LiIn3As2Se2 (P-4m2)

LiIn3As2Se2 was built from CuIn3As2Se2 (P-4m2) by replacing Cu by Li.

PBEsol: plane-wave DFT (VASP), gave the structure
HSE06: hybrid DFT (PySCF), at the PBEsol geometry
LDA+SOC: plane-wave DFT (GPAW), at the PBEsol geometry
PET-OMAD-S: machine-learned potential, relaxed for itself

Computing times, on virtual CPUs of a shared server
Method | k-points | One run
PBEsol (VASP) | 6×6×2 | not given
LDA+SOC (GPAW) | 6×6×2 | 2.1 min on 2 CPUs
r2SCAN (GPAW) | 6×6×2 | 3.1 min on 4 CPUs
HSE06 (PySCF) | 4×4×1 | not given
PET-OMAD-S | n/a | under 1 s on 1 CPU
One run is the wall time to compute the 8-atom cell from scratch, at fixed geometry with those k-points, plus any analysis of its bands, orbitals and charges, which differs between methods.

{"space_group": "P-4m2 (No. 115)", "abc_angstrom": [4.255, 4.255, 11.923], "angles": [90, 90, 90], "sites": [["Li", "1a", 0, 0, 0], ["As", "2g", 0.5, 0, 0.3712], ["Se", "2g", 0, 0.5, 0.114], ["In", "2f", 0.5, 0.5, 0.2428], ["In", "1d", 0, 0, 0.5]]}

Li has 4 Se at 2.52 Å.

At 0 K, PBEsol finds no imaginary vibration at the zone centre.

Property | Method and value
Band gap (eV) | PBEsol gives 0.30, HSE06 gives 0.95, LDA+SOC gives 0.07
Formation energy (eV/atom) | PBEsol gives −0.509, PET-OMAD-S gives −0.512
Volume per atom (Å³) | PBEsol gives 26.98, PET-OMAD-S gives 27.05
Bulk modulus (GPa) | PBEsol gives 42, PET-OMAD-S gives 40
Harmonic-mean electron mass (m_e) | PBEsol gives 0.041
Harmonic-mean hole mass (m_e) | PBEsol gives 0.11
Shear modulus (GPa) | PBEsol gives 19, PET-OMAD-S gives 18
Debye temperature from elasticity (K) | PBEsol gives 216, PET-OMAD-S gives 211
Highest TO phonon at Γ (cm⁻¹) | PBEsol gives 353, PET-OMAD-S gives 344

In PBEsol the gap is direct; the valence edge is mainly As p and Se p; the conduction edge is mainly In s and As s. r2SCAN in the program GPAW disagrees on the formation energy, giving −0.715 eV/atom.